Relaxed structures: BaLaRu2Ge2

In BaLaRu2Ge2, every Ru atom was replaced by Cu, Rh or Ir. Each began in the structure of BaLaRu2Ge2, and the atoms and the lattice relaxed within its symmetry.

BaLaRu2Ge2 (P4mm), relaxed in BEEF-vdW (VASP):
{"group": "P4mm", "cell": {"a": 4.394, "c": 7.777}, "sites": [["Ba", "1a", 0, 0, 0.9953], ["Ge", "1a", 0, 0, 0.4939], ["Ge", "1b", 0.5, 0.5, 0.8181], ["La", "1b", 0.5, 0.5, 0.3898], ["Ru", "2c", 0, 0.5, 0.6558]]}

BaLaRu2Ge2 (P4mm), relaxed in r2SCAN+SOC (our DFT code):
{"group": "P4mm", "cell": {"a": 4.35, "c": 7.883}, "sites": [["Ba", "1a", 0, 0, 0.9929], ["Ge", "1a", 0, 0, 0.5003], ["Ge", "1b", 0.5, 0.5, 0.8112], ["La", "1b", 0.5, 0.5, 0.3933], ["Ru", "2c", 0, 0.5, 0.6555]]}

BaLaRu2Ge2 (P4mm), relaxed in HSE12s (our DFT code):
{"group": "P4mm", "cell": {"a": 4.334, "c": 8.031}, "sites": [["Ba", "1a", 0, 0, 0.9876], ["Ge", "1a", 0, 0, 0.5097], ["Ge", "1b", 0.5, 0.5, 0.8024], ["La", "1b", 0.5, 0.5, 0.3967], ["Ru", "2c", 0, 0.5, 0.6561]]}

BaLaRu2Ge2 (P4mm), relaxed in vdW-DF-C09 (SIESTA):
{"group": "P4mm", "cell": {"a": 4.345, "c": 7.449}, "sites": [["Ba", "1a", 0, 0, 0.0008], ["Ge", "1a", 0, 0, 0.4865], ["Ge", "1b", 0.5, 0.5, 0.8289], ["La", "1b", 0.5, 0.5, 0.3801], ["Ru", "2c", 0, 0.5, 0.6561]]}

BaLaCu2Ge2 (P4mm), relaxed in PBEsol (our DFT code):
{"group": "P4mm", "cell": {"a": 4.338, "c": 7.203}, "sites": [["Ba", "1a", 0, 0, 0.9955], ["Cu", "2c", 0, 0.5, 0.6616], ["Ge", "1a", 0, 0, 0.4763], ["Ge", "1b", 0.5, 0.5, 0.8375], ["La", "1b", 0.5, 0.5, 0.3762]]}

BaLaCu2Ge2 (P4mm), relaxed in BEEF-vdW (VASP):
{"group": "P4mm", "cell": {"a": 4.464, "c": 7.33}, "sites": [["Ba", "1a", 0, 0, 0.9918], ["Cu", "2c", 0, 0.5, 0.6622], ["Ge", "1a", 0, 0, 0.4684], ["Ge", "1b", 0.5, 0.5, 0.8419], ["La", "1b", 0.5, 0.5, 0.3821]]}

BaLaCu2Ge2 (P4mm), relaxed in r2SCAN+SOC (our DFT code):
{"group": "P4mm", "cell": {"a": 4.396, "c": 7.338}, "sites": [["Ba", "1a", 0, 0, 0.9917], ["Cu", "2c", 0, 0.5, 0.6615], ["Ge", "1a", 0, 0, 0.4766], ["Ge", "1b", 0.5, 0.5, 0.8341], ["La", "1b", 0.5, 0.5, 0.3831]]}

BaLaCu2Ge2 (P4mm), relaxed in HSE12s (our DFT code):
{"group": "P4mm", "cell": {"a": 4.436, "c": 7.334}, "sites": [["Ba", "1a", 0, 0, 0.9925], ["Cu", "2c", 0, 0.5, 0.6635], ["Ge", "1a", 0, 0, 0.47], ["Ge", "1b", 0.5, 0.5, 0.8366], ["La", "1b", 0.5, 0.5, 0.3824]]}

BaLaCu2Ge2 (P4mm), relaxed in HSE06 (our DFT code):
{"group": "P4mm", "cell": {"a": 4.42, "c": 7.335}, "sites": [["Ba", "1a", 0, 0, 0.9924], ["Cu", "2c", 0, 0.5, 0.6627], ["Ge", "1a", 0, 0, 0.472], ["Ge", "1b", 0.5, 0.5, 0.8359], ["La", "1b", 0.5, 0.5, 0.3829]]}

BaLaRh2Ge2 (P4mm), relaxed in PBEsol (our DFT code):
{"group": "P4mm", "cell": {"a": 4.191, "c": 7.832}, "sites": [["Ba", "1a", 0, 0, 0.0022], ["Ge", "1a", 0, 0, 0.4875], ["Ge", "1b", 0.5, 0.5, 0.8345], ["La", "1b", 0.5, 0.5, 0.3689], ["Rh", "2c", 0, 0.5, 0.6577]]}

BaLaRh2Ge2 (P4mm), relaxed in BEEF-vdW (VASP):
{"group": "P4mm", "cell": {"a": 4.284, "c": 7.972}, "sites": [["Ba", "1a", 0, 0, 0.001], ["Ge", "1a", 0, 0, 0.4858], ["Ge", "1b", 0.5, 0.5, 0.8347], ["La", "1b", 0.5, 0.5, 0.373], ["Rh", "2c", 0, 0.5, 0.6571]]}

BaLaRh2Ge2 (P4mm), relaxed in r2SCAN+SOC (our DFT code):
{"group": "P4mm", "cell": {"a": 4.229, "c": 8.165}, "sites": [["Ba", "1a", 0, 0, 0.995], ["Ge", "1a", 0, 0, 0.4945], ["Ge", "1b", 0.5, 0.5, 0.8258], ["La", "1b", 0.5, 0.5, 0.3795], ["Rh", "2c", 0, 0.5, 0.6569]]}

BaLaRh2Ge2 (P4mm), relaxed in HSE12s (our DFT code) (doubtful: it relaxed to a cell whose proportions differ from the given one's by over 8%):
{"group": "P4mm", "cell": {"a": 4.166, "c": 8.896}, "sites": [["Ba", "1a", 0, 0, 0.9813], ["Ge", "1a", 0, 0, 0.5125], ["Ge", "1b", 0.5, 0.5, 0.8079], ["La", "1b", 0.5, 0.5, 0.3899], ["Rh", "2c", 0, 0.5, 0.6585]]}

BaLaRh2Ge2 (P4mm), relaxed in HSE06 (our DFT code) (doubtful: it relaxed to a cell whose proportions differ from the given one's by over 8%):
{"group": "P4mm", "cell": {"a": 4.174, "c": 8.838}, "sites": [["Ba", "1a", 0, 0, 0.9828], ["Ge", "1a", 0, 0, 0.5094], ["Ge", "1b", 0.5, 0.5, 0.8104], ["La", "1b", 0.5, 0.5, 0.3902], ["Rh", "2c", 0, 0.5, 0.6579]]}

BaLaIr2Ge2 (P4mm), relaxed in PBEsol (our DFT code):
{"group": "P4mm", "cell": {"a": 4.191, "c": 7.812}, "sites": [["Ba", "1a", 0, 0, 0.003], ["Ge", "1a", 0, 0, 0.484], ["Ge", "1b", 0.5, 0.5, 0.8388], ["Ir", "2c", 0, 0.5, 0.658], ["La", "1b", 0.5, 0.5, 0.3667]]}

BaLaIr2Ge2 (P4mm), relaxed in BEEF-vdW (VASP):
{"group": "P4mm", "cell": {"a": 4.269, "c": 7.988}, "sites": [["Ba", "1a", 0, 0, 0.0014], ["Ge", "1a", 0, 0, 0.4842], ["Ge", "1b", 0.5, 0.5, 0.8371], ["Ir", "2c", 0, 0.5, 0.6571], ["La", "1b", 0.5, 0.5, 0.3717]]}

BaLaIr2Ge2 (P4mm), relaxed in r2SCAN+SOC (our DFT code):
{"group": "P4mm", "cell": {"a": 4.224, "c": 8.134}, "sites": [["Ba", "1a", 0, 0, 0.9963], ["Ge", "1a", 0, 0, 0.4913], ["Ge", "1b", 0.5, 0.5, 0.8296], ["Ir", "2c", 0, 0.5, 0.6572], ["La", "1b", 0.5, 0.5, 0.3771]]}

BaLaIr2Ge2 (P4mm), relaxed in HSE12s (our DFT code) (doubtful: it relaxed to a cell whose proportions differ from the given one's by over 8%):
{"group": "P4mm", "cell": {"a": 4.177, "c": 8.795}, "sites": [["Ba", "1a", 0, 0, 0.9824], ["Ge", "1a", 0, 0, 0.5079], ["Ge", "1b", 0.5, 0.5, 0.8132], ["Ir", "2c", 0, 0.5, 0.658], ["La", "1b", 0.5, 0.5, 0.3891]]}

BaLaIr2Ge2 (P4mm), relaxed in HSE06 (our DFT code) (doubtful: it relaxed to a cell whose proportions differ from the given one's by over 8%):
{"group": "P4mm", "cell": {"a": 4.184, "c": 8.745}, "sites": [["Ba", "1a", 0, 0, 0.9838], ["Ge", "1a", 0, 0, 0.5052], ["Ge", "1b", 0.5, 0.5, 0.8153], ["Ir", "2c", 0, 0.5, 0.6575], ["La", "1b", 0.5, 0.5, 0.3893]]}

BaLaIr2Ge2 (P4mm), relaxed in vdW-DF-C09 (SIESTA):
{"group": "P4mm", "cell": {"a": 4.229, "c": 7.649}, "sites": [["Ba", "1a", 0, 0, 0.0068], ["Ge", "1a", 0, 0, 0.4765], ["Ge", "1b", 0.5, 0.5, 0.8464], ["Ir", "2c", 0, 0.5, 0.6581], ["La", "1b", 0.5, 0.5, 0.3628]]}
